Sr3Os2MnO9 (Cmcm)

The starting structure is that of Ba3Ru2CuO9 (Cmcm), with Cu replaced by Mn, Ru replaced by Os, and Ba replaced by Sr.

Method
VASP relaxed the atoms and the lattice in PBE+U, with PBE PAW potentials (O, Mn_pv, Sr_sv, Os), a 520 eV cutoff, Gaussian smearing of 0.05 eV, U = 3.9 eV on Mn d and 5×5×2 k-points along the computed cell's own vectors. r2SCAN was run once at that geometry, with no U, from the same starting spins. The spins are collinear and spin–orbit coupling is left out, so no moment has an orbital part. An atom's moment is the part within a sphere round it, so the atoms' moments needn't add up to the cell's. In a test, such moments on V to Ni lay typically 0.2 to 0.4 μB from measured ordered moments. In a test, a search of spin orders like the one below ended with antiparallel spins for three in four known antiferromagnets, and with parallel ones for seven in eight ferromagnets.

Computing times, on virtual CPUs of a shared server
Method | k-points | Work | Runs | Total CPU time
PBE+U (VASP) | 5×5×2 | 1 cell of 30 atoms, relaxed | 10 | 13 h
r2SCAN (VASP) | 5×5×2 | 1 cell of 30 atoms, fixed geometry | 1 | 3.6 h
A total includes any relaxation, mostly from another method's geometry, and further runs for band edges, spin states, other properties or references, whose cells and meshes can differ.

A machine-learned potential finds that the relaxed structure, once disturbed, distorts and gains about 20 meV per atom or more. The PBE+U formation energy is against the pure elements, each relaxed by the same method but with no U on Mn. It includes the fitted corrections of Wang et al. (2021) that the Materials Project uses: −0.687 eV for each O and −1.668 eV for each Mn. In a test on known compounds, such values lay typically 0.05 eV per atom from measured enthalpies, and over 0.18 in one case of ten. It doesn't show whether the crystal is stable against other compounds.

Structure
The crystal is orthorhombic (Cmcm). Its 30-atom cell in extended XYZ format, in Å:
30
Lattice="2.8778 -4.9755 0 2.8778 4.9755 0 0 0 14.0753" pbc="T T T"
O 4.303 -0.648 12.721
O 4.303 0.648 1.354
O 1.453 0.648 5.684
O 1.453 -0.648 8.392
O 1.453 0.648 1.354
O 1.453 -0.648 12.721
O 4.303 -0.648 8.392
O 4.303 0.648 5.684
O 2.878 3.019 1.002
O 2.878 -3.019 13.074
O 2.878 -3.019 8.039
O 2.878 3.019 6.036
O 2.878 -0.051 3.519
O 2.878 0.051 10.557
O 4.245 2.519 3.519
O 4.245 -2.519 10.557
O 1.511 -2.519 10.557
O 1.511 2.519 3.519
Mn 0 0 0
Mn 0 0 7.038
Sr 2.878 -1.718 1.374
Sr 2.878 1.718 12.702
Sr 2.878 1.718 8.411
Sr 2.878 -1.718 5.664
Sr 2.878 -4.868 10.557
Sr 2.878 4.868 3.519
Os 2.878 -1.56 11.806
Os 2.878 1.56 2.269
Os 2.878 1.56 4.769
Os 2.878 -1.56 9.307

Spin moments in μB, in the same order of atoms:
PBE+U: −0.12 −0.12 0.12 0.12 −0.12 −0.12 0.12 0.12 −0.12 −0.12 0.12 0.12 0.00 0.00 0.00 0.00 0.00 0.00 4.49 −4.49 −0.01 −0.01 0.01 0.01 0.00 0.00 −1.37 −1.37 1.37 1.37
r2SCAN: −0.13 −0.13 0.13 0.13 −0.13 −0.13 0.13 0.13 −0.13 −0.13 0.13 0.13 0.00 0.00 0.00 0.00 0.00 0.00 4.33 −4.33 −0.01 −0.01 0.01 0.01 0.00 0.00 −1.52 −1.52 1.52 1.52

Results
Property | Method and value
Net spin moment of the 30-atom cell | PBE+U gives 0.00 μB, r2SCAN gives 0.00 μB
Formation energy | PBE+U gives −2.325 eV/atom
Volume | PBE+U gives 13.44 Å³ per atom

In PBE+U the state given has antiparallel spins that cancel, and a gap at the computed k-points. Its spins started with sizes of 5 μB on Mn and 1 μB on Os. The crystal was first relaxed from a start with parallel spins, and two other patterns of signs were then tried at that geometry. The lower lay 73 meV per atom of Mn or Os below the first state, so it was relaxed in its turn and is the one given. The first had parallel spins, with a net moment of 17.99 μB for this cell. An order that wasn't tried may lie lower. The relaxation kept the symmetry of the atoms and their starting spins. Any distortions of under 0.02 Å were then averaged out.